Relaxed structures: WPd12In3

One point defect at a time was put into WPd12In3: In-on-Pd antisite (site 1 of 5); Pd vacancy (site 2 of 5); Pd vacancy (site 5 of 5). The perfect cell has 32 atoms. Its lattice was held, and the atoms relaxed.

WPd12In3 (P4/mmm), relaxed in r2SCAN:
{"group": "P4/mmm", "cell": {"a": 3.957, "c": 16.04}, "sites": [["In", "1b", 0, 0, 0.5], ["In", "2g", 0, 0, 0.2517], ["Pd", "1c", 0.5, 0.5, 0], ["Pd", "1d", 0.5, 0.5, 0.5], ["Pd", "2h", 0.5, 0.5, 0.2432], ["Pd", "4i", 0, 0.5, 0.1153], ["Pd", "4i", 0, 0.5, 0.3732], ["W", "1a", 0, 0, 0]]}

WPd12In3 (P4/mmm), relaxed in PBEsol:
{"group": "P4/mmm", "cell": {"a": 3.931, "c": 15.92}, "sites": [["In", "1b", 0, 0, 0.5], ["In", "2g", 0, 0, 0.2514], ["Pd", "1c", 0.5, 0.5, 0], ["Pd", "1d", 0.5, 0.5, 0.5], ["Pd", "2h", 0.5, 0.5, 0.2435], ["Pd", "4i", 0, 0.5, 0.1157], ["Pd", "4i", 0, 0.5, 0.3733], ["W", "1a", 0, 0, 0]]}

WPd12In3 (P4/mmm), relaxed in r2SCAN+rVV10:
{"group": "P4/mmm", "cell": {"a": 3.94, "c": 15.959}, "sites": [["In", "1b", 0, 0, 0.5], ["In", "2g", 0, 0, 0.2515], ["Pd", "1c", 0.5, 0.5, 0], ["Pd", "1d", 0.5, 0.5, 0.5], ["Pd", "2h", 0.5, 0.5, 0.2435], ["Pd", "4i", 0, 0.5, 0.1158], ["Pd", "4i", 0, 0.5, 0.3732], ["W", "1a", 0, 0, 0]]}

A neutral In-on-Pd antisite (site 1 of 5) in WPd12In3 (P4/mmm), 32-atom cell, relaxed in r2SCAN:
{"group": "I4/mmm", "cell": {"a": 5.596, "c": 32.08}, "sites": [["In", "2a", 0, 0, 0], ["In", "4d", 0, 0.5, 0.25], ["In", "8g", 0, 0.5, 0.1266], ["Pd", "2b", 0, 0, 0.5], ["Pd", "4e", 0, 0, 0.1218], ["Pd", "4e", 0, 0, 0.25], ["Pd", "4e", 0, 0, 0.3774], ["Pd", "16m", 0.2475, 0.2475, 0.4412], ["Pd", "16m", 0.2497, 0.2497, 0.1868], ["W", "4c", 0, 0.5, 0]]}

A neutral In-on-Pd antisite (site 1 of 5) in WPd12In3 (P4/mmm), 32-atom cell, relaxed in PBEsol:
{"group": "I4/mmm", "cell": {"a": 5.559, "c": 31.84}, "sites": [["In", "2a", 0, 0, 0], ["In", "4d", 0, 0.5, 0.25], ["In", "8g", 0, 0.5, 0.1264], ["Pd", "2b", 0, 0, 0.5], ["Pd", "4e", 0, 0, 0.122], ["Pd", "4e", 0, 0, 0.2499], ["Pd", "4e", 0, 0, 0.3774], ["Pd", "16m", 0.2474, 0.2474, 0.4411], ["Pd", "16m", 0.2498, 0.2498, 0.1869], ["W", "4c", 0, 0.5, 0]]}

A neutral In-on-Pd antisite (site 1 of 5) in WPd12In3 (P4/mmm), 32-atom cell, relaxed in r2SCAN+rVV10:
{"group": "I4/mmm", "cell": {"a": 5.572, "c": 31.918}, "sites": [["In", "2a", 0, 0, 0], ["In", "4d", 0, 0.5, 0.25], ["In", "8g", 0, 0.5, 0.1265], ["Pd", "2b", 0, 0, 0.5], ["Pd", "4e", 0, 0, 0.1219], ["Pd", "4e", 0, 0, 0.25], ["Pd", "4e", 0, 0, 0.3773], ["Pd", "16m", 0.2475, 0.2475, 0.441], ["Pd", "16m", 0.2497, 0.2497, 0.1869], ["W", "4c", 0, 0.5, 0]]}

A neutral Pd vacancy (site 2 of 5) in WPd12In3 (P4/mmm), 32-atom cell, relaxed in r2SCAN:
{"group": "I4/mmm", "cell": {"a": 5.596, "c": 32.08}, "sites": [["In", "4c", 0, 0.5, 0], ["In", "8g", 0, 0.5, 0.1235], ["Pd", "2a", 0, 0, 0], ["Pd", "4e", 0, 0, 0.1282], ["Pd", "4e", 0, 0, 0.2501], ["Pd", "4e", 0, 0, 0.3727], ["Pd", "16m", 0.2484, 0.2484, 0.4379], ["Pd", "16m", 0.2497, 0.2497, 0.3079], ["W", "4d", 0, 0.5, 0.25]]}

A neutral Pd vacancy (site 2 of 5) in WPd12In3 (P4/mmm), 32-atom cell, relaxed in PBEsol:
{"group": "I4/mmm", "cell": {"a": 5.559, "c": 31.84}, "sites": [["In", "4c", 0, 0.5, 0], ["In", "8g", 0, 0.5, 0.1237], ["Pd", "2a", 0, 0, 0], ["Pd", "4e", 0, 0, 0.1281], ["Pd", "4e", 0, 0, 0.25], ["Pd", "4e", 0, 0, 0.3728], ["Pd", "16m", 0.2485, 0.2485, 0.4378], ["Pd", "16m", 0.2497, 0.2497, 0.3081], ["W", "4d", 0, 0.5, 0.25]]}

A neutral Pd vacancy (site 2 of 5) in WPd12In3 (P4/mmm), 32-atom cell, relaxed in r2SCAN+rVV10:
{"group": "I4/mmm", "cell": {"a": 5.572, "c": 31.918}, "sites": [["In", "4c", 0, 0.5, 0], ["In", "8g", 0, 0.5, 0.1235], ["Pd", "2a", 0, 0, 0], ["Pd", "4e", 0, 0, 0.128], ["Pd", "4e", 0, 0, 0.2501], ["Pd", "4e", 0, 0, 0.3728], ["Pd", "16m", 0.2482, 0.2482, 0.438], ["Pd", "16m", 0.2497, 0.2497, 0.3081], ["W", "4d", 0, 0.5, 0.25]]}

A neutral Pd vacancy (site 5 of 5) in WPd12In3 (P4/mmm), 32-atom cell, relaxed in r2SCAN:
31
Lattice="-3.9566 3.9566 0 -3.9566 -3.9566 0 3.9566 0 16.0402" pbc="T T T"
Pd -5.924 -1.978 0.011
Pd -1.99 -1.978 0.011
W -3.957 -0.003 0.011
W 0 0.003 0.011
Pd -3.957 -1.978 1.882
Pd -5.935 0 1.873
Pd -1.978 0 1.873
Pd -3.957 1.978 1.85
Pd -1.955 -1.978 3.916
Pd -2.002 1.978 3.916
In -3.957 -0.077 4.103
In 0 0.077 4.103
Pd -5.935 0 5.986
Pd -1.978 0 5.986
Pd -3.957 1.978 5.984
Pd -1.985 -1.978 7.994
In -3.957 -0.038 7.973
In 0 0.038 7.973
Pd -1.972 1.978 7.994
Pd 0 -1.978 10.036
Pd -1.978 0 10.026
Pd 1.978 0 10.026
Pd 0 1.978 10.026
In -3.957 0.004 11.99
In 0 -0.004 11.99
Pd -1.986 -1.978 12.127
Pd -1.971 1.978 12.127
Pd 0 -1.978 14.186
Pd -1.978 0 14.194
Pd 1.978 0 14.194
Pd 0 1.978 14.2

A neutral Pd vacancy (site 5 of 5) in WPd12In3 (P4/mmm), 32-atom cell, relaxed in PBEsol:
31
Lattice="-3.9308 3.9308 0 -3.9308 -3.9308 0 3.9308 0 15.9198" pbc="T T T"
Pd -5.888 -1.965 0.01
Pd -1.974 -1.965 0.01
W -3.931 -0.001 0.011
W 0 0.001 0.011
Pd -3.931 1.965 1.844
Pd -3.931 -1.965 1.872
Pd -5.896 0 1.866
Pd -1.965 0 1.866
Pd -1.933 -1.965 3.889
Pd -1.998 1.965 3.889
In -3.931 -0.083 4.071
In 0 0.083 4.071
Pd -5.896 0 5.944
Pd -1.965 0 5.944
Pd -3.931 1.965 5.94
Pd -1.963 -1.965 7.938
In -3.931 -0.044 7.908
In 0 0.044 7.908
Pd -1.968 1.965 7.938
Pd -1.965 0 9.949
Pd 1.965 0 9.949
Pd 0 1.965 9.949
Pd 0 -1.965 9.959
In -3.931 0.004 11.905
In 0 -0.004 11.905
Pd -1.971 -1.965 12.031
Pd -1.96 1.965 12.031
Pd 0 -1.965 14.076
Pd -1.965 0 14.081
Pd 1.965 0 14.081
Pd 0 1.965 14.085

A neutral Pd vacancy (site 5 of 5) in WPd12In3 (P4/mmm), 32-atom cell, relaxed in r2SCAN+rVV10:
31
Lattice="-3.9398 3.9398 0 -3.9398 -3.9398 0 3.9398 0 15.9592" pbc="T T T"
Pd -5.901 -1.97 0.011
Pd -1.978 -1.97 0.011
W -3.94 -0.001 0.012
W 0 0.001 0.012
Pd -3.94 -1.97 1.877
Pd -5.91 0 1.872
Pd -1.97 0 1.872
Pd -3.94 1.97 1.852
Pd -1.947 -1.97 3.903
Pd -1.993 1.97 3.903
In -3.94 -0.079 4.082
In 0 0.079 4.082
Pd -5.91 0 5.957
Pd -1.97 0 5.957
Pd -3.94 1.97 5.955
In -3.94 -0.04 7.93
In 0 0.04 7.93
Pd -1.977 -1.97 7.951
Pd -1.962 1.97 7.951
Pd 0 -1.97 9.981
Pd -1.97 0 9.973
Pd 1.97 0 9.973
Pd 0 1.97 9.976
In -3.94 0.005 11.931
In 0 -0.005 11.931
Pd -1.976 -1.97 12.061
Pd -1.964 1.97 12.061
Pd 0 -1.97 14.109
Pd -1.97 0 14.115
Pd 1.97 0 14.115
Pd 0 1.97 14.12
